Computed properties of Li2AcBSeS3 (Cm)

This crystal was built from Li2AcBS4 (I-42m) by replacing 25% of the S by Se in an ordered pattern.

How was it computed?
The DFT code relaxed the cell in r2SCAN, with the DFT code's soft PAW datasets, plane waves to 590 eV, Gaussian smearing of 0.02 eV. That geometry also served for the hybrid HSE06. A copy was also relaxed with PBEsol.

Computing times, on virtual CPUs of a shared AMD EPYC server
Method | k-points | One run
r2SCAN | 5×5×5 | 84 s on 1 CPU
PBEsol | 5×5×5 | 75 s on 1 CPU
HSE06 | 3×3×3 | 80 s on 1 CPU
One run is the wall time to compute the 8-atom cell from scratch, at fixed geometry with those k-points, plus any analysis of its bands, orbitals and charges, which differs between methods.

Spin-orbit coupling is left out of the properties listed below, though the crystal holds Ac. The formation energy's elemental references include the S8 molecule.

Where are the atoms?
The crystal is monoclinic (Cm). Its primitive cell in POSCAR format:
Li2AcBSeS3
1.0
-3.1995 3.1559 3.7949
3.1559 -3.1995 3.7949
3.2882 3.2882 -3.8319
Li B Se S Ac
2 1 1 3 1
Direct
0.749 0.2329 0.5044
0.2329 0.749 0.5044
0.4997 0.4997 0.9829
0.5415 0.5415 0.3651
0.4696 0.8271 0.9949
0.1766 0.1766 0.6438
0.8271 0.4696 0.9949
0.0035 0.0035 0.0096

What does the calculation predict?
Band gap (eV): r2SCAN gives 2.13, HSE06 gives 2.64, PBEsol gives 1.61
Formation energy (eV/atom): r2SCAN gives −1.503, PBEsol gives −1.332
Volume per atom (Å³): r2SCAN gives 19.69, PBEsol gives 19.03
Mean static permittivity: r2SCAN gives 11.2, PBEsol gives 11.7

In r2SCAN the gap is direct; the valence edge is mainly S p and Se p; the conduction edge is mainly Ac d and B s.

What is known of its stability?
At 0 K, r2SCAN finds no imaginary vibration at the zone centre. Its r2SCAN energy of mixing from Li2AcBS4 and Li2AcBSe4 in the I-42m structure is +3 meV/atom.